Relaxed structures: Zr5In

In Zr5In, every In atom was replaced by Al, Ga, Cd or Sn. Each began in the structure of Zr5In, and the atoms and the lattice relaxed within its symmetry.

Zr5In (Cmmm), relaxed in SOGGA11 (VASP):
{"group": "Cmmm", "cell": {"a": 4.501, "b": 13.88, "c": 4.479}, "sites": [["In", "2c", 0, 0.5, 0.5], ["Zr", "2a", 0, 0, 0], ["Zr", "4i", 0, 0.3328, 0], ["Zr", "4j", 0, 0.1672, 0.5]]}

Zr5In (Cmmm), relaxed in r2SCAN+SOC (our DFT code):
{"group": "Cmmm", "cell": {"a": 4.466, "b": 13.775, "c": 4.44}, "sites": [["In", "2c", 0, 0.5, 0.5], ["Zr", "2a", 0, 0, 0], ["Zr", "4i", 0, 0.3342, 0], ["Zr", "4j", 0, 0.166, 0.5]]}

Zr5In (Cmmm), relaxed in HSE06 (our DFT code):
{"group": "Cmmm", "cell": {"a": 4.487, "b": 13.691, "c": 4.448}, "sites": [["In", "2c", 0, 0.5, 0.5], ["Zr", "2a", 0, 0, 0], ["Zr", "4i", 0, 0.3334, 0], ["Zr", "4j", 0, 0.1672, 0.5]]}

Zr5In (Cmmm), relaxed in LDA (CP2K):
{"group": "Cmmm", "cell": {"a": 4.349, "b": 13.531, "c": 4.337}, "sites": [["In", "2c", 0, 0.5, 0.5], ["Zr", "2a", 0, 0, 0], ["Zr", "4i", 0, 0.3343, 0], ["Zr", "4j", 0, 0.1655, 0.5]]}

Zr5Al (Cmmm), relaxed in SOGGA11 (VASP):
{"group": "Cmmm", "cell": {"a": 4.434, "b": 13.52, "c": 4.428}, "sites": [["Al", "2c", 0, 0.5, 0.5], ["Zr", "2a", 0, 0, 0], ["Zr", "4i", 0, 0.3371, 0], ["Zr", "4j", 0, 0.1615, 0.5]]}

Zr5Ga (Cmmm), relaxed in PBEsol (our DFT code):
{"group": "Cmmm", "cell": {"a": 4.318, "b": 13.325, "c": 4.319}, "sites": [["Ga", "2c", 0, 0.5, 0.5], ["Zr", "2a", 0, 0, 0], ["Zr", "4i", 0, 0.3376, 0], ["Zr", "4j", 0, 0.1608, 0.5]]}

Zr5Ga (Cmmm), relaxed in SOGGA11 (VASP):
{"group": "Cmmm", "cell": {"a": 4.404, "b": 13.563, "c": 4.397}, "sites": [["Ga", "2c", 0, 0.5, 0.5], ["Zr", "2a", 0, 0, 0], ["Zr", "4i", 0, 0.3369, 0], ["Zr", "4j", 0, 0.1615, 0.5]]}

Zr5Ga (Cmmm), relaxed in HSE06 (our DFT code):
{"group": "Cmmm", "cell": {"a": 4.395, "b": 13.426, "c": 4.377}, "sites": [["Ga", "2c", 0, 0.5, 0.5], ["Zr", "2a", 0, 0, 0], ["Zr", "4i", 0, 0.3375, 0], ["Zr", "4j", 0, 0.1619, 0.5]]}

Zr5Cd (Cmmm), relaxed in r2SCAN (our DFT code):
{"group": "Cmmm", "cell": {"a": 4.492, "b": 13.528, "c": 4.467}, "sites": [["Cd", "2c", 0, 0.5, 0.5], ["Zr", "2a", 0, 0, 0], ["Zr", "4i", 0, 0.3338, 0], ["Zr", "4j", 0, 0.166, 0.5]]}

Zr5Cd (Cmmm), relaxed in PBEsol (our DFT code):
{"group": "Cmmm", "cell": {"a": 4.417, "b": 13.458, "c": 4.373}, "sites": [["Cd", "2c", 0, 0.5, 0.5], ["Zr", "2a", 0, 0, 0], ["Zr", "4i", 0, 0.3349, 0], ["Zr", "4j", 0, 0.1662, 0.5]]}

Zr5Cd (Cmmm), relaxed in SOGGA11 (VASP):
{"group": "Cmmm", "cell": {"a": 4.523, "b": 13.627, "c": 4.499}, "sites": [["Cd", "2c", 0, 0.5, 0.5], ["Zr", "2a", 0, 0, 0], ["Zr", "4i", 0, 0.3326, 0], ["Zr", "4j", 0, 0.1671, 0.5]]}

Zr5Cd (Cmmm), relaxed in HSE06 (our DFT code):
{"group": "Cmmm", "cell": {"a": 4.532, "b": 13.395, "c": 4.493}, "sites": [["Cd", "2c", 0, 0.5, 0.5], ["Zr", "2a", 0, 0, 0], ["Zr", "4i", 0, 0.3319, 0], ["Zr", "4j", 0, 0.1676, 0.5]]}

Zr5Sn (Cmmm), relaxed in PBEsol (our DFT code):
{"group": "Cmmm", "cell": {"a": 4.338, "b": 13.93, "c": 4.333}, "sites": [["Sn", "2c", 0, 0.5, 0.5], ["Zr", "2a", 0, 0, 0], ["Zr", "4i", 0, 0.3333, 0], ["Zr", "4j", 0, 0.1667, 0.5]]}

Zr5Sn (Cmmm), relaxed in SOGGA11 (VASP):
{"group": "Cmmm", "cell": {"a": 4.422, "b": 14.32, "c": 4.398}, "sites": [["Sn", "2c", 0, 0.5, 0.5], ["Zr", "2a", 0, 0, 0], ["Zr", "4i", 0, 0.3318, 0], ["Zr", "4j", 0, 0.1692, 0.5]]}

Zr5Sn (Cmmm), relaxed in r2SCAN+SOC (our DFT code):
{"group": "Cmmm", "cell": {"a": 4.395, "b": 14.261, "c": 4.352}, "sites": [["Sn", "2c", 0, 0.5, 0.5], ["Zr", "2a", 0, 0, 0], ["Zr", "4i", 0, 0.3334, 0], ["Zr", "4j", 0, 0.1685, 0.5]]}

Zr5Sn (Cmmm), relaxed in HSE06 (our DFT code):
{"group": "Cmmm", "cell": {"a": 4.407, "b": 14.322, "c": 4.32}, "sites": [["Sn", "2c", 0, 0.5, 0.5], ["Zr", "2a", 0, 0, 0], ["Zr", "4i", 0, 0.3335, 0], ["Zr", "4j", 0, 0.17, 0.5]]}

Zr5Sn (Cmmm), relaxed in LDA (CP2K):
{"group": "Cmmm", "cell": {"a": 4.293, "b": 13.842, "c": 4.293}, "sites": [["Sn", "2c", 0, 0.5, 0.5], ["Zr", "2a", 0, 0, 0], ["Zr", "4i", 0, 0.3331, 0], ["Zr", "4j", 0, 0.1664, 0.5]]}

Zr5Al (Cmmm), held on the lattice of Zr5In, relaxed in r2SCAN (our DFT code):
{"group": "Cmmm", "cell": {"a": 4.467, "b": 13.768, "c": 4.443}, "sites": [["Al", "2c", 0, 0.5, 0.5], ["Zr", "2a", 0, 0, 0], ["Zr", "4i", 0, 0.3377, 0], ["Zr", "4j", 0, 0.1626, 0.5]]}

Zr5Al (Cmmm), held on the lattice of Zr5In, relaxed in PBEsol (our DFT code):
{"group": "Cmmm", "cell": {"a": 4.393, "b": 13.622, "c": 4.384}, "sites": [["Al", "2c", 0, 0.5, 0.5], ["Zr", "2a", 0, 0, 0], ["Zr", "4i", 0, 0.3375, 0], ["Zr", "4j", 0, 0.1626, 0.5]]}

Zr5Al (Cmmm), held on the lattice of Zr5In, relaxed in SOGGA11 (VASP):
{"group": "Cmmm", "cell": {"a": 4.501, "b": 13.881, "c": 4.479}, "sites": [["Al", "2c", 0, 0.5, 0.5], ["Zr", "2a", 0, 0, 0], ["Zr", "4i", 0, 0.3375, 0], ["Zr", "4j", 0, 0.1628, 0.5]]}

Zr5Al (Cmmm), held on the lattice of Zr5In, relaxed in HSE06 (our DFT code):
{"group": "Cmmm", "cell": {"a": 4.487, "b": 13.693, "c": 4.447}, "sites": [["Al", "2c", 0, 0.5, 0.5], ["Zr", "2a", 0, 0, 0], ["Zr", "4i", 0, 0.3374, 0], ["Zr", "4j", 0, 0.1635, 0.5]]}
